Relaxed structures: La5P4As

Films of La5P4As were cut with (001), (010) or (100) faces. Each has the bulk's composition, and bare surfaces. Indices refer to the conventional cell of the ordered crystal (Immm). On the cubic axes of the simpler crystal in which P and As aren't told apart, (001) is of the type {110}, (010) is of the type {100} and (100) is of the type {110}. The in-plane lattice was held at the bulk's, and all atoms relaxed.

The (001) surface of La5P4As (Immm), 10.6 Å film, relaxed in r2SCAN:
10
Lattice="6.0984 0 0 0 4.3116 0 0 0 21.5308" pbc="T T F"
P 0 2.156 6.531
La 3.049 2.156 6.613
La 0 0 8.5
P 3.049 0 8.539
As 0 2.156 10.765
La 3.049 2.156 10.765
La 0 0 13.031
P 3.049 0 12.992
La 3.049 2.156 14.917
P 0 2.156 15

The (001) surface of La5P4As (Immm), 10.6 Å film, relaxed in PBEsol:
10
Lattice="6.0042 0 0 0 4.2475 0 0 0 21.5308" pbc="T T F"
P 0 2.124 6.598
La 3.002 2.124 6.671
La 0 0 8.555
P 3.002 0 8.58
As 0 2.124 10.765
La 3.002 2.124 10.765
La 0 0 12.976
P 3.002 0 12.951
P 0 2.124 14.933
La 3.002 2.124 14.86

The (010) surface of La5P4As (Immm), 12.0 Å film, relaxed in r2SCAN:
40
Lattice="21.5557 0 0 0 4.3116 0 0 0 22.0064" pbc="T T F"
As 0 0 6.384
P 4.347 0 6.497
P 8.631 0 6.513
P 12.925 0 6.513
P 17.209 0 6.497
La 2.213 2.156 6.495
La 6.487 2.156 6.535
La 10.778 2.156 6.508
La 15.068 2.156 6.535
La 19.342 2.156 6.495
La 0 0 9.435
P 2.159 2.156 9.44
P 19.396 2.156 9.44
La 4.306 0 9.473
La 8.583 0 9.498
La 12.973 0 9.498
La 17.25 0 9.473
P 6.454 2.156 9.476
As 10.778 2.156 9.498
P 15.102 2.156 9.476
As 0 0 12.509
P 4.324 0 12.53
P 17.232 0 12.53
La 2.195 2.156 12.509
La 6.472 2.156 12.533
La 15.083 2.156 12.533
La 19.361 2.156 12.509
P 8.618 0 12.566
P 12.937 0 12.566
La 10.778 2.156 12.571
La 0 0 15.499
La 4.29 0 15.472
La 8.565 0 15.512
La 12.991 0 15.512
La 17.265 0 15.472
P 2.147 2.156 15.493
P 6.431 2.156 15.51
P 15.125 2.156 15.51
P 19.409 2.156 15.493
As 10.778 2.156 15.622

The (010) surface of La5P4As (Immm), 12.0 Å film, relaxed in PBEsol:
40
Lattice="21.2247 0 0 0 4.2475 0 0 0 22.0064" pbc="T T F"
As 0 0 6.446
P 4.283 0 6.565
P 8.501 0 6.584
P 12.724 0 6.584
P 16.941 0 6.565
La 2.185 2.124 6.553
La 6.39 2.124 6.594
La 10.612 2.124 6.564
La 14.834 2.124 6.594
La 19.039 2.124 6.553
La 0 0 9.462
La 4.239 0 9.504
La 8.448 0 9.53
La 12.777 0 9.53
La 16.986 0 9.504
P 2.125 2.124 9.459
P 6.352 2.124 9.497
As 10.612 2.124 9.519
P 14.873 2.124 9.497
P 19.1 2.124 9.459
As 0 0 12.488
P 4.26 0 12.509
P 8.488 0 12.547
P 12.737 0 12.547
P 16.965 0 12.509
La 2.164 2.124 12.477
La 6.373 2.124 12.502
La 10.612 2.124 12.544
La 14.851 2.124 12.502
La 19.06 2.124 12.477
La 0 0 15.442
La 4.222 0 15.413
La 17.003 0 15.413
P 2.111 2.124 15.422
P 6.329 2.124 15.441
P 14.896 2.124 15.441
P 19.113 2.124 15.422
La 8.427 0 15.453
La 12.798 0 15.453
As 10.612 2.124 15.561

The (100) surface of La5P4As (Immm), 8.5 Å film, relaxed in r2SCAN:
40
Lattice="21.5557 0 0 0 6.0984 0 0 0 19.3714" pbc="T T F"
As 10.778 0 6.497
P 2.166 0 6.593
P 6.452 0 6.615
P 15.103 0 6.615
P 19.39 0 6.593
La 2.203 3.049 6.583
La 6.476 3.049 6.628
La 10.778 3.049 6.617
La 15.08 3.049 6.628
La 19.353 3.049 6.583
La 0 0 8.487
La 4.303 0 8.511
La 8.589 0 8.512
La 12.967 0 8.512
La 17.253 0 8.511
As 0 3.049 8.496
P 4.314 3.049 8.49
P 8.619 3.049 8.495
P 12.936 3.049 8.495
P 17.242 3.049 8.49
P 2.158 0 10.876
P 6.464 0 10.881
As 10.778 0 10.875
P 15.092 0 10.881
P 19.397 0 10.876
La 2.189 3.049 10.859
La 6.475 3.049 10.86
La 10.778 3.049 10.884
La 15.081 3.049 10.86
La 19.366 3.049 10.859
La 4.302 0 12.743
La 17.253 0 12.743
La 0 0 12.755
La 8.575 0 12.789
La 12.98 0 12.789
P 4.325 3.049 12.756
P 8.612 3.049 12.778
P 12.943 3.049 12.778
P 17.23 3.049 12.756
As 0 3.049 12.874

The (100) surface of La5P4As (Immm), 8.5 Å film, relaxed in PBEsol:
40
Lattice="21.2247 0 0 0 6.0042 0 0 0 19.3714" pbc="T T F"
P 2.137 0 6.639
As 10.612 0 6.56
P 19.088 0 6.639
La 2.176 3.002 6.6
La 19.049 3.002 6.6
P 6.362 0 6.666
P 14.863 0 6.666
La 6.384 3.002 6.656
La 10.612 3.002 6.651
La 14.841 3.002 6.656
La 0 0 8.527
As 0 3.002 8.503
P 4.251 3.002 8.511
P 8.491 3.002 8.528
P 12.734 3.002 8.528
P 16.974 3.002 8.511
La 4.24 0 8.556
La 8.456 0 8.571
La 12.769 0 8.571
La 16.985 0 8.556
P 2.121 0 10.844
P 19.103 0 10.844
La 2.157 3.002 10.8
La 6.372 3.002 10.816
La 10.612 3.002 10.845
La 14.852 3.002 10.816
La 19.068 3.002 10.8
P 6.361 0 10.861
As 10.612 0 10.868
P 14.863 0 10.861
La 0 0 12.721
La 4.229 0 12.715
La 16.996 0 12.715
P 4.251 3.002 12.705
P 8.476 3.002 12.732
P 12.749 3.002 12.732
P 16.974 3.002 12.705
La 8.437 0 12.771
La 12.788 0 12.771
As 0 3.002 12.811
